Relaxed structures: Bi4Sb2Te9

In a sheet of Bi4Sb2Te9, every Te atom was replaced by S or Se. Each began in the structure of Bi4Sb2Te9, and the atoms and the in-plane lattice relaxed within its symmetry.

A sheet of Bi4Sb2Se9, relaxed in PBEsol (VASP):
15
Lattice="4.0707 0 0 -2.0354 10.5984 0 0 0 20.0675" pbc="T T F"
Se 2.035 1.182 6.523
Se 0 4.817 6.568
Se 2.035 8.147 6.616
Bi 2.035 3.554 8.115
Bi 2.035 10.594 8.111
Sb 0 7.046 8.16
Se 0 2.359 10.021
Se 2.035 5.89 10.034
Se 0 9.42 10.047
Sb 0 4.734 11.908
Bi 2.035 1.186 11.957
Bi 2.035 8.226 11.953
Se 0 0 13.544
Se 2.035 3.633 13.452
Se 0 6.962 13.5
